Relaxed structures: GeSi2N4

One point defect at a time was put into GeSi2N4: N vacancy (site 1 of 4); N vacancy (site 3 of 4); Ge vacancy (4-fold site). The perfect cell has 28 atoms. Its lattice was held, and the atoms relaxed.

A neutral N vacancy (site 1 of 4) in GeSi2N4 (R3m), 28-atom cell, relaxed in LDA (Quantum ESPRESSO):
27
Lattice="-3.9123 -2.7809 2.7713 3.9123 2.7809 2.7713 -7.8809 5.564 0" pbc="T T T"
N -5.008 2.833 1.279
Si -2.949 0.025 1.368
Si -6.861 2.74 1.394
N -0.902 2.753 1.405
N -4.89 5.528 1.357
N -1.07 0.044 1.466
N -2.889 -1.243 2.747
Si -5.862 -0.011 2.745
N -2.836 1.265 2.735
N 0.968 4.082 2.729
Ge -1.004 4.232 2.713
Si -0.993 1.415 2.753
N -6.93 1.458 2.778
N 0.931 1.463 2.76
N -6.871 4.026 2.804
Ge -8.853 4.186 2.755
N -2.927 4.312 2.753
Si -5.923 5.538 2.805
N -2.886 6.823 2.77
Si -8.863 1.413 2.871
Ge -4.042 2.763 2.933
N -1.069 0.051 4.036
Si -2.929 0.014 4.122
N -0.918 2.768 4.061
Si -6.971 2.758 4.212
N -4.855 5.459 4.232
Ge -0.005 0.026 5.524

A neutral N vacancy (site 1 of 4) in GeSi2N4 (R3m), 28-atom cell, relaxed in PBE (VASP):
27
Lattice="-3.9752 -2.8256 2.8158 3.9752 2.8256 2.8158 -8.0115 5.659 0" pbc="T T T"
N -5.099 2.889 1.294
Si -2.998 0.029 1.39
Si -6.969 2.78 1.417
N -0.914 2.791 1.421
N -4.974 5.617 1.385
N -1.095 0.053 1.493
Ge -1.019 4.312 2.743
N -2.935 -1.25 2.79
Si -5.953 -0.013 2.786
N -2.874 1.276 2.777
Si -1.012 1.44 2.797
N -7.043 1.484 2.822
N 0.946 1.486 2.805
N 0.992 4.146 2.771
Ge -8.998 4.261 2.795
N -2.978 4.397 2.797
N -2.929 6.928 2.814
Si -9.014 1.445 2.93
N -6.98 4.09 2.853
Si -6.023 5.628 2.856
Ge -4.117 2.806 2.996
N -1.094 0.059 4.094
N -0.931 2.813 4.124
Si -2.975 0.016 4.183
Si -7.098 2.806 4.287
N -4.935 5.543 4.301
Ge -0.005 0.028 5.611

A neutral N vacancy (site 3 of 4) in GeSi2N4 (R3m), 28-atom cell, relaxed in LDA (Quantum ESPRESSO):
27
Lattice="-3.9123 -2.7809 2.7713 3.9123 2.7809 2.7713 -7.8809 5.564 0" pbc="T T T"
Ge -0.001 0.001 0
N -5.025 2.822 1.279
N -4.83 5.484 1.315
Si -2.969 0.048 1.399
N -0.926 2.738 1.439
Si -6.883 2.776 1.389
N -1.09 0.052 1.488
N -2.903 -1.237 2.771
Si -5.89 0.001 2.771
N -2.886 1.298 2.771
Si -8.834 1.389 2.771
N -6.916 1.445 2.771
Si -1.032 1.425 2.771
Ge -3.972 2.826 2.771
N -6.886 4.023 2.771
N 0.954 4.074 2.771
Ge -8.845 4.159 2.771
Ge -1.009 4.181 2.771
N -2.919 4.319 2.771
Si -5.883 5.515 2.771
N -2.894 6.833 2.771
Si -2.969 0.048 4.143
N -1.09 0.052 4.055
N -0.926 2.738 4.103
Si -6.883 2.776 4.153
N -4.83 5.484 4.227
N -5.025 2.822 4.263

A neutral N vacancy (site 3 of 4) in GeSi2N4 (R3m), 28-atom cell, relaxed in PBE (VASP):
27
Lattice="-3.9752 -2.8256 2.8158 3.9752 2.8256 2.8158 -8.0115 5.659 0" pbc="T T T"
N -5.118 2.877 1.294
N -4.902 5.565 1.336
Si -3.02 0.056 1.424
Si -6.996 2.823 1.412
N -1.118 0.06 1.518
N -0.942 2.78 1.459
Ge -3.977 -2.822 2.816
N -2.951 -1.242 2.816
Si -5.987 0.004 2.816
N -2.93 1.316 2.816
Si -8.978 1.414 2.816
N -7.025 1.465 2.816
Si -1.055 1.452 2.816
Ge -4.041 2.879 2.816
N -6.992 4.08 2.816
N 0.973 4.141 2.816
Ge -8.99 4.229 2.816
Ge -1.027 4.25 2.816
N -2.969 4.404 2.816
Si -5.972 5.596 2.816
N -2.938 6.94 2.816
N -1.118 0.06 4.114
Si -3.02 0.056 4.207
Si -6.996 2.823 4.22
N -0.942 2.78 4.172
N -5.118 2.877 4.338
N -4.902 5.565 4.296

A neutral Ge vacancy (4-fold site) in GeSi2N4 (R3m), 28-atom cell, relaxed in LDA (Quantum ESPRESSO):
27
Lattice="-3.9123 -2.7809 2.7713 3.9123 2.7809 2.7713 -7.8809 5.564 0" pbc="T T T"
N -5.101 2.826 1.177
N -4.863 5.514 1.332
Si -2.945 0.005 1.389
N -0.913 2.715 1.435
Si -6.899 2.802 1.385
N -1.077 0.035 1.486
Ge -3.939 -2.744 2.771
N -2.892 -1.255 2.771
Si -5.892 0.005 2.771
N -2.782 1.153 2.771
Si -8.856 1.411 2.771
Si -0.994 1.392 2.771
N -6.938 1.475 2.771
N 0.929 1.454 2.771
N -6.895 4.07 2.771
Ge -0.957 4.108 2.771
N 0.973 4.055 2.771
Ge -8.863 4.184 2.771
N -2.85 4.425 2.771
Si -5.905 5.546 2.771
N -2.943 6.902 2.771
N -1.077 0.035 4.057
N -0.913 2.715 4.107
Si -2.945 0.005 4.153
Si -6.899 2.802 4.157
N -4.863 5.514 4.211
N -5.101 2.826 4.365

A neutral Ge vacancy (4-fold site) in GeSi2N4 (R3m), 28-atom cell, relaxed in PBE (VASP):
27
Lattice="-3.9752 -2.8256 2.8158 3.9752 2.8256 2.8158 -8.0115 5.659 0" pbc="T T T"
N -5.195 2.883 1.191
Si -2.991 0.006 1.415
Si -7.012 2.852 1.405
N -4.941 5.599 1.357
N -1.103 0.042 1.515
N -0.928 2.756 1.456
Ge -4.002 -2.787 2.816
N -2.94 -1.263 2.816
Si -5.987 0.004 2.816
N -2.822 1.164 2.816
Si -9.003 1.437 2.816
Si -1.013 1.412 2.816
N -7.051 1.501 2.816
N 0.944 1.477 2.816
N -7.001 4.136 2.816
N 0.992 4.121 2.816
Ge -0.973 4.175 2.816
Ge -9.007 4.254 2.816
N -2.901 4.514 2.816
Si -6.001 5.637 2.816
N -2.99 7.013 2.816
N -1.103 0.042 4.117
Si -2.991 0.006 4.217
N -0.928 2.756 4.176
Si -7.012 2.852 4.226
N -4.941 5.599 4.274
N -5.195 2.883 4.441
